Relaxed structures: Y2HfN3

Films of Y2HfN3 were cut with (10-10) or (11-20) faces. Each has the bulk's composition, and bare surfaces. Indices refer to the conventional cell of the ordered crystal (P-3m1). The in-plane lattice was held at the bulk's, and all atoms relaxed.

The (10-10) surface of Y2HfN3 (P-3m1), 8.6 Å film, relaxed in r2SCAN:
18
Lattice="3.3444 0 0 0 8.3105 0 0 0 20.672" pbc="T T F"
Y 0 5.707 6.55
N 0 1.076 6.825
N 1.672 4.375 7.412
Hf 1.672 0.143 7.504
Y 0 2.839 8.158
N 0 6.999 8.509
N 1.672 1.224 9.378
Y 1.672 5.578 9.448
Hf 0 0 10.336
N 0 4.155 10.336
Y 1.672 2.733 11.224
N 1.672 7.087 11.294
N 0 1.311 12.163
Y 0 5.471 12.514
Hf 1.672 8.168 13.167
N 1.672 3.936 13.26
N 0 7.234 13.847
Y 0 2.604 14.122

The (10-10) surface of Y2HfN3 (P-3m1), 8.6 Å film, relaxed in PBEsol:
18
Lattice="3.322 0 0 0 8.2476 0 0 0 20.672" pbc="T T F"
Y 0 5.643 6.584
N 0 1.071 6.832
N 1.661 4.355 7.419
Hf 1.661 0.136 7.535
Y 0 2.802 8.201
N 0 6.941 8.504
N 1.661 1.232 9.371
Y 1.661 5.538 9.454
Hf 0 0 10.336
N 0 4.124 10.336
Y 1.661 2.71 11.218
N 1.661 7.016 11.301
N 0 1.306 12.168
Y 0 5.445 12.471
Hf 1.661 8.111 13.137
N 1.661 3.893 13.253
N 0 7.177 13.84
Y 0 2.604 14.088

The (11-20) surface of Y2HfN3 (P-3m1), 10.0 Å film, relaxed in r2SCAN:
36
Lattice="8.3105 0 0 0 5.7927 0 0 0 21.3052" pbc="T T F"
Y 2.83 1.051 6.357
Y 5.481 4.741 6.357
N 4.155 2.896 6.56
N 7.169 1.103 6.679
N 1.141 4.69 6.679
Hf 0 2.896 6.808
N 4.155 0 7.923
Hf 0 0 8.011
N 1.297 1.902 8.075
Y 5.542 1.918 8.078
Y 2.768 3.875 8.078
N 7.014 3.891 8.075
Y 2.761 0.963 9.806
N 4.155 2.896 9.839
Y 5.55 4.829 9.806
N 7.075 0.968 9.873
N 1.236 4.825 9.873
Hf 0 2.896 9.973
Hf 0 0 11.332
N 1.236 1.928 11.432
N 7.075 3.864 11.432
N 4.155 0 11.466
Y 5.55 1.933 11.499
Y 2.761 3.86 11.499
Y 2.768 0.979 13.227
N 7.014 0.994 13.23
N 1.297 4.798 13.23
Y 5.542 4.814 13.227
Hf 0 2.896 13.294
N 4.155 2.896 13.382
Hf 0 0 14.497
N 1.141 1.794 14.626
N 7.169 3.999 14.626
N 4.155 0 14.745
Y 5.481 1.845 14.949
Y 2.83 3.948 14.949

The (11-20) surface of Y2HfN3 (P-3m1), 10.0 Å film, relaxed in PBEsol:
36
Lattice="8.2476 0 0 0 5.7538 0 0 0 21.3052" pbc="T T F"
Y 2.757 1.028 6.457
Y 5.49 4.726 6.457
N 4.124 2.877 6.57
N 7.108 1.085 6.684
N 1.14 4.669 6.684
Hf 0 2.877 6.828
N 4.124 0 7.941
Hf 0 0 8.067
N 1.296 1.889 8.102
Y 5.499 1.907 8.104
Y 2.749 3.847 8.104
N 6.952 3.865 8.102
Y 2.734 0.959 9.824
N 4.124 2.877 9.839
Y 5.513 4.794 9.824
N 7.019 0.964 9.86
N 1.228 4.79 9.86
Hf 0 2.877 9.95
Hf 0 0 11.355
N 1.228 1.913 11.445
N 7.019 3.841 11.445
N 4.124 0 11.466
Y 5.513 1.917 11.481
Y 2.734 3.836 11.481
Y 2.749 0.97 13.201
N 6.952 0.988 13.203
Hf 0 2.877 13.238
N 1.296 4.766 13.203
Y 5.499 4.784 13.201
N 4.124 2.877 13.364
Hf 0 0 14.477
N 1.14 1.792 14.622
N 7.108 3.962 14.622
N 4.124 0 14.735
Y 5.49 1.849 14.848
Y 2.757 3.905 14.848
